Relaxed structures: Cd3Ga2O6

A uniaxial stress strained Cd3Ga2O6 along [11-20]. Positive strain is tensile. Indices refer to the conventional cell of the ordered crystal (R3m). The atoms and the rest of the lattice relaxed, so that the only stress is the imposed one.

Cd3Ga2O6 (R3m), relaxed in PBEsol (VASP):
{"group": "R3m", "cell": {"a": 3.331, "c": 45.435}, "sites": [["Cd", "3a", 0, 0, 0.2682], ["Cd", "3a", 0, 0, 0.7379], ["Cd", "3a", 0, 0, 0.8656], ["Ga", "3a", 0, 0, 0.0031], ["Ga", "3a", 0, 0, 0.1351], ["O", "3a", 0, 0, 0.0917], ["O", "3a", 0, 0, 0.178], ["O", "3a", 0, 0, 0.3162], ["O", "3a", 0, 0, 0.6894], ["O", "3a", 0, 0, 0.8014], ["O", "3a", 0, 0, 0.9133]]}

Cd3Ga2O6 (R3m), -3% uniaxial strain along [11-20], relaxed in PBEsol (VASP):
{"group": "Cm", "cell": {"a": 5.921, "b": 3.231, "c": 15.318, "beta": 98.12}, "sites": [["Cd", "2a", 0.1263, 0, 0.4031], ["Cd", "2a", 0.2266, 0.5, 0.1955], ["Cd", "2a", 0.2661, 0, 0.786], ["Ga", "2a", 0.0017, 0, 0.9906], ["Ga", "2a", 0.3664, 0.5, 0.5948], ["O", "2a", 0.0734, 0, 0.2603], ["O", "2a", 0.1776, 0.5, 0.0517], ["O", "2a", 0.1938, 0, 0.5959], ["O", "2a", 0.3199, 0, 0.9316], ["O", "2a", 0.3268, 0.5, 0.466], ["O", "2a", 0.4214, 0.5, 0.7246]]}

Cd3Ga2O6 (R3m), -1.5% uniaxial strain along [11-20], relaxed in PBEsol (VASP):
{"group": "Cm", "cell": {"a": 5.844, "b": 3.281, "c": 15.294, "beta": 97.66}, "sites": [["Cd", "2a", 0.131, 0, 0.403], ["Cd", "2a", 0.2284, 0.5, 0.1953], ["Cd", "2a", 0.2646, 0, 0.7862], ["Ga", "2a", 0.3662, 0.5, 0.5948], ["Ga", "2a", 0.4982, 0.5, 0.9908], ["O", "2a", 0.0791, 0, 0.2602], ["O", "2a", 0.1802, 0.5, 0.0514], ["O", "2a", 0.1967, 0, 0.5959], ["O", "2a", 0.3149, 0, 0.9318], ["O", "2a", 0.3251, 0.5, 0.466], ["O", "2a", 0.4155, 0.5, 0.7248]]}

Cd3Ga2O6 (R3m), +1.5% uniaxial strain along [11-20], relaxed in PBEsol (VASP):
{"group": "Cm", "cell": {"a": 5.703, "b": 3.381, "c": 15.229, "beta": 96.79}, "sites": [["Cd", "2a", 0.1387, 0, 0.4033], ["Cd", "2a", 0.2339, 0.5, 0.1956], ["Cd", "2a", 0.2596, 0, 0.7859], ["Ga", "2a", 0.3644, 0.5, 0.5948], ["Ga", "2a", 0.4956, 0.5, 0.9908], ["O", "2a", 0.0929, 0, 0.2601], ["O", "2a", 0.1866, 0.5, 0.0513], ["O", "2a", 0.2013, 0, 0.5958], ["O", "2a", 0.3062, 0, 0.9318], ["O", "2a", 0.3195, 0.5, 0.4658], ["O", "2a", 0.4013, 0.5, 0.7249]]}

Cd3Ga2O6 (R3m), +3% uniaxial strain along [11-20], relaxed in PBEsol (VASP):
{"group": "Cm", "cell": {"a": 5.642, "b": 3.431, "c": 15.186, "beta": 96.39}, "sites": [["Cd", "2a", 0.1424, 0, 0.4037], ["Cd", "2a", 0.2371, 0.5, 0.1961], ["Cd", "2a", 0.257, 0, 0.7855], ["Ga", "2a", 0.3635, 0.5, 0.5948], ["Ga", "2a", 0.4945, 0.5, 0.9907], ["O", "2a", 0.1003, 0, 0.2601], ["O", "2a", 0.1894, 0.5, 0.0514], ["O", "2a", 0.2036, 0, 0.5957], ["O", "2a", 0.3021, 0, 0.9316], ["O", "2a", 0.3163, 0.5, 0.4657], ["O", "2a", 0.394, 0.5, 0.7249]]}

Cd3Ga2O6 (R3m), +3% uniaxial strain along [11-20], other dimensions held, relaxed in PBEsol (VASP):
{"group": "Cm", "cell": {"a": 5.77, "b": 3.431, "c": 15.267, "beta": 97.24}, "sites": [["Cd", "2a", 0.2395, 0.5, 0.2155], ["Cd", "2a", 0.2644, 0, 0.8031], ["Cd", "2a", 0.3647, 0.5, 0.5955], ["Ga", "2a", 0.0031, 0, 0.0093], ["Ga", "2a", 0.1369, 0, 0.4052], ["O", "2a", 0.0989, 0, 0.2751], ["O", "2a", 0.1837, 0, 0.5346], ["O", "2a", 0.1949, 0.5, 0.0684], ["O", "2a", 0.3001, 0.5, 0.4045], ["O", "2a", 0.3095, 0, 0.9487], ["O", "2a", 0.4041, 0.5, 0.74]]}
